Relaxed structures: Ca2ScOsO6

Films of Ca2ScOsO6 with (010) faces were cut to different thicknesses. Each has the bulk's composition, and bare surfaces. The in-plane lattice was held at the bulk's, and all atoms relaxed.

Ca2ScOsO6 (P21/c), spin-polarized, not the ground state, relaxed in HSE06:
{"group": "P2_1/c", "cell": {"a": 5.448, "b": 5.604, "c": 9.493, "beta": 124.86}, "sites": [["Ca", "4e", 0.2624, 0.5509, 0.2497], ["O", "4e", 0.1662, 0.5306, 0.7588], ["O", "4e", 0.2591, 0.1971, 0.5473], ["O", "4e", 0.3567, 0.7136, 0.55], ["Os", "2d", 0.5, 0, 0.5], ["Sc", "2a", 0, 0, 0]]}

Ca2ScOsO6 (P21/c), spin-polarized, not the ground state, relaxed in PBEsol:
{"group": "P2_1/c", "cell": {"a": 5.422, "b": 5.598, "c": 9.448, "beta": 124.79}, "sites": [["Ca", "4e", 0.2639, 0.5542, 0.2498], ["O", "4e", 0.1621, 0.5315, 0.7581], ["O", "4e", 0.2584, 0.197, 0.5491], ["O", "4e", 0.359, 0.7115, 0.5516], ["Os", "2d", 0.5, 0, 0.5], ["Sc", "2a", 0, 0, 0]]}

Ca2ScOsO6 (P21/c), spin-polarized, not the ground state, relaxed in r2SCAN:
{"group": "P2_1/c", "cell": {"a": 5.45, "b": 5.617, "c": 9.497, "beta": 124.84}, "sites": [["Ca", "4e", 0.263, 0.5531, 0.2497], ["O", "4e", 0.1637, 0.531, 0.7583], ["O", "4e", 0.2583, 0.1967, 0.5483], ["O", "4e", 0.3582, 0.712, 0.5508], ["Os", "2d", 0.5, 0, 0.5], ["Sc", "2a", 0, 0, 0]]}

The (010) surface of Ca2ScOsO6 (P21/c), 5.6 Å film, spin-polarized, not the ground state, relaxed in HSE06:
20
Lattice="5.4489 0.0028 0 -0.0269 7.7888 0 0 0 18.1671" pbc="T T F"
O 3.851 3.759 6.667
O 3.615 0.125 6.798
Ca 2.876 5.844 7.319
O 0.428 2.019 7.499
Ca 2.71 1.984 7.745
Sc 5.223 0.078 7.778
Os 5.318 3.845 7.79
O 5.114 5.786 7.863
O 1.695 4.179 8.555
O 1.744 7.448 8.759
O 4.482 3.555 9.408
O 4.433 0.286 9.612
O 2.403 1.89 10.304
Sc 2.485 3.971 10.389
Ca 5.421 5.879 10.422
Os 2.58 7.738 10.377
O 3.139 5.915 10.668
Ca 0.165 1.948 10.849
O 0.877 4.018 11.369
O 1.113 7.652 11.5

The (010) surface of Ca2ScOsO6 (P21/c), 5.6 Å film, spin-polarized, not the ground state, relaxed in PBEsol:
20
Lattice="5.4219 -0.0001 0 -0.0308 7.759 0 0 0 18.1671" pbc="T T F"
O 3.82 3.731 6.659
O 3.585 0.12 6.79
Ca 2.854 5.811 7.319
O 0.437 2.012 7.482
Sc 5.206 0.073 7.756
Ca 2.701 1.959 7.788
Os 5.285 3.823 7.794
O 5.062 5.769 7.885
O 1.685 4.183 8.591
O 1.756 7.434 8.719
O 4.482 3.554 9.448
O 4.411 0.304 9.576
O 2.367 1.889 10.282
Sc 2.48 3.952 10.411
Ca 5.397 5.838 10.379
Os 2.559 7.703 10.373
O 3.132 5.892 10.685
Ca 0.159 1.932 10.848
O 0.859 3.999 11.377
O 1.094 7.611 11.508

The (010) surface of Ca2ScOsO6 (P21/c), 5.6 Å film, spin-polarized, not the ground state, relaxed in r2SCAN:
20
Lattice="5.4501 0.0021 0 -0.0279 7.7952 0 0 0 18.1671" pbc="T T F"
O 3.841 3.752 6.661
O 3.602 0.127 6.789
Ca 2.866 5.843 7.322
O 0.443 2.02 7.49
Sc 5.23 0.078 7.748
Ca 2.723 1.98 7.792
Os 5.319 3.844 7.783
O 5.107 5.795 7.858
O 1.695 4.196 8.587
O 1.749 7.455 8.75
O 4.488 3.559 9.418
O 4.434 0.3 9.58
O 2.396 1.896 10.309
Sc 2.491 3.975 10.419
Ca -0.016 5.877 10.375
Os 2.58 7.74 10.384
O 3.154 5.919 10.677
Ca 0.155 1.944 10.845
O 0.863 4.024 11.378
O 1.102 7.649 11.506

The (010) surface of Ca2ScOsO6 (P21/c), 8.4 Å film, spin-polarized, not the ground state, relaxed in HSE06:
30
Lattice="5.4489 0.0028 0 -0.0269 7.7888 0 0 0 20.9662" pbc="T T F"
O 3.539 0.081 6.758
O 3.779 3.703 6.761
O 0.417 2.019 7.389
Ca 2.787 5.857 7.503
Sc 5.208 0.073 7.622
Ca 2.648 1.869 7.839
Os 5.307 3.808 7.772
O 5.116 5.765 7.771
O 1.629 4.158 8.702
O 1.618 7.457 8.879
O 4.326 0.359 9.415
O 4.518 3.566 9.436
Ca 0.068 5.943 10.108
O 2.242 1.89 10.386
Os 2.724 0.001 10.483
Sc 2.711 3.896 10.483
O 3.18 5.901 10.58
Ca 5.354 1.849 10.858
O 0.904 4.226 11.53
O 1.096 7.432 11.551
O 3.804 0.334 12.087
O 3.793 3.634 12.264
Ca 2.774 5.922 13.127
O 0.306 2.027 13.195
Os 0.114 3.984 13.194
Sc 0.214 7.719 13.345
Ca 2.635 1.935 13.463
O 5.005 5.773 13.577
O 1.643 4.088 14.206
O 1.883 7.711 14.208

The (010) surface of Ca2ScOsO6 (P21/c), 8.4 Å film, spin-polarized, not the ground state, relaxed in PBEsol:
30
Lattice="5.4219 -0.0001 0 -0.0308 7.759 0 0 0 20.9662" pbc="T T F"
O 3.5 0.072 6.776
O 3.743 3.666 6.759
O 0.427 2 7.369
Ca 2.766 5.817 7.502
Sc 5.188 0.057 7.622
Os 5.281 3.776 7.772
O 5.063 5.739 7.786
Ca 2.64 1.847 7.874
O 1.623 4.141 8.708
O 1.603 7.412 8.872
O 4.319 0.372 9.408
O 4.507 3.571 9.461
Ca 0.063 5.912 10.098
O 2.222 1.887 10.374
Os 2.711 0 10.483
Sc 2.696 3.879 10.483
O 3.169 5.872 10.592
Ca 5.328 1.847 10.868
O 0.884 4.188 11.505
O 1.072 7.387 11.558
O 3.788 0.347 12.094
O 3.768 3.618 12.258
Ca 2.751 5.912 13.092
O 0.328 2.02 13.18
Os 0.11 3.983 13.194
Sc 0.203 7.702 13.344
Ca 2.625 1.942 13.464
O 4.964 5.759 13.597
O 1.648 4.093 14.207
O 1.891 7.687 14.19

The (010) surface of Ca2ScOsO6 (P21/c), 8.4 Å film, spin-polarized, not the ground state, relaxed in r2SCAN:
30
Lattice="5.4501 0.0021 0 -0.0279 7.7952 0 0 0 20.9662" pbc="T T F"
O 3.523 0.08 6.754
O 3.764 3.691 6.75
O 0.424 2.013 7.366
Ca 2.775 5.852 7.491
Sc 5.208 0.067 7.606
Os 5.303 3.8 7.762
O 5.099 5.768 7.765
Ca 2.648 1.865 7.86
O 1.63 4.164 8.707
O 1.612 7.453 8.87
O 4.332 0.373 9.406
O 4.524 3.573 9.444
Ca 0.07 5.943 10.096
O 2.231 1.894 10.381
Os 2.725 0.001 10.483
Sc 2.711 3.899 10.483
O 3.191 5.903 10.585
Ca 5.352 1.854 10.871
O 0.898 4.224 11.523
O 1.09 7.425 11.56
O 3.81 0.344 12.096
O 3.793 3.634 12.26
Ca 2.774 5.933 13.107
O 0.323 2.029 13.201
Os 0.119 3.997 13.204
Sc 0.214 7.73 13.36
Ca 2.647 1.945 13.475
O 4.998 5.784 13.6
O 1.658 4.106 14.216
O 1.899 7.717 14.212

The (010) surface of Ca2ScOsO6 (P21/c), 11.2 Å film, spin-polarized, not the ground state, relaxed in HSE06:
40
Lattice="5.4489 0.0028 0 -0.0269 7.7888 0 0 0 23.7653" pbc="T T F"
O 3.804 3.718 6.744
O 3.556 0.085 6.773
O 0.426 2.023 7.393
Ca 2.813 5.856 7.485
Sc 5.22 0.076 7.656
Ca 2.666 1.893 7.798
Os 5.326 3.823 7.764
O 5.133 5.775 7.784
O 1.659 4.166 8.672
O 1.636 7.435 8.892
O 4.345 0.385 9.44
O 4.568 3.614 9.443
Ca 0.091 5.899 10.178
O 2.243 1.895 10.29
Os 2.719 0.021 10.463
Sc 2.671 3.89 10.452
O 3.211 5.919 10.579
Ca 5.411 1.917 10.857
O 1.138 7.448 11.598
O 1.062 4.29 11.663
O 3.8 0.397 12.103
O 3.876 3.555 12.167
Ca 2.673 5.81 12.909
O 0.5 2.023 13.187
Os 5.429 3.917 13.302
Sc 5.382 7.786 13.313
O 4.954 5.791 13.475
Ca 2.829 2.006 13.588
O 1.607 4.278 14.326
O 1.83 7.507 14.322
O 4.374 3.542 14.873
O 4.397 0.273 15.093
O 2.422 1.879 15.981
Ca 5.377 5.789 15.967
Os 2.588 7.716 16.002
Sc 2.482 3.969 16.109
Ca 0.102 1.96 16.28
O 3.137 5.919 16.372
O 0.818 3.978 16.992
O 1.066 7.611 17.022

The (010) surface of Ca2ScOsO6 (P21/c), 11.2 Å film, spin-polarized, not the ground state, relaxed in PBEsol:
40
Lattice="5.4219 -0.0001 0 -0.0308 7.759 0 0 0 23.7653" pbc="T T F"
O 3.766 3.684 6.745
O 3.515 0.078 6.791
O 0.432 2.008 7.371
Ca 2.791 5.816 7.482
Sc 5.197 0.067 7.654
Ca 2.651 1.877 7.829
Os 5.295 3.793 7.774
O 5.081 5.753 7.8
O 1.656 4.155 8.684
O 1.62 7.392 8.881
O 4.333 0.409 9.43
O 4.568 3.618 9.485
Ca 0.098 5.873 10.16
O 2.216 1.896 10.279
Os 2.708 0.023 10.461
Sc 2.66 3.879 10.458
O 3.215 5.894 10.582
Ca 5.381 1.913 10.874
O 1.121 7.409 11.598
O 1.059 4.292 11.663
O 3.786 0.412 12.102
O 3.848 3.529 12.167
Ca 2.654 5.793 12.891
O 0.519 2.015 13.183
Sc 5.387 -0.001 13.307
Os 5.403 3.902 13.305
O 4.911 5.776 13.486
Ca 2.824 1.994 13.605
O 1.607 4.289 14.335
O 1.841 7.497 14.28
O 4.346 3.512 14.884
O 4.383 0.276 15.082
Ca 5.347 5.757 15.936
O 2.385 1.873 15.966
Os 2.568 7.673 15.991
Sc 2.471 3.947 16.112
Ca 0.096 1.936 16.283
O 3.127 5.887 16.394
O 0.788 3.958 16.974
O 1.04 7.564 17.02

The (010) surface of Ca2ScOsO6 (P21/c), 11.2 Å film, spin-polarized, not the ground state, relaxed in r2SCAN:
40
Lattice="5.4501 0.0021 0 -0.0279 7.7952 0 0 0 23.7653" pbc="T T F"
O 3.792 3.709 6.731
O 3.543 0.086 6.766
O 0.433 2.019 7.37
Ca 2.804 5.852 7.472
Sc 5.223 0.073 7.637
Ca 2.669 1.892 7.815
Os 5.324 3.817 7.754
O 5.12 5.78 7.78
O 1.663 4.174 8.674
O 1.633 7.434 8.877
O 4.354 0.402 9.426
O 4.58 3.623 9.453
Ca 0.098 5.902 10.159
O 2.234 1.903 10.281
Os 2.721 0.022 10.456
Sc 2.674 3.896 10.453
O 3.227 5.922 10.574
Ca 5.411 1.922 10.864
O 1.134 7.447 11.597
O 1.064 4.304 11.66
O 3.803 0.408 12.105
O 3.873 3.55 12.169
Ca 2.672 5.819 12.901
O 0.516 2.024 13.192
Os 5.433 3.921 13.309
Sc 5.385 7.795 13.312
O 4.945 5.801 13.485
Ca 2.837 2.005 13.606
O 1.615 4.299 14.339
O 1.841 7.52 14.312
O 4.372 3.537 14.889
O 4.402 0.277 15.091
O 2.409 1.882 15.985
Ca 5.38 5.791 15.951
Os 2.585 7.714 16.011
Sc 2.484 3.969 16.128
Ca 0.093 1.953 16.294
O 3.144 5.918 16.395
O 0.804 3.982 16.999
O 1.053 7.606 17.034
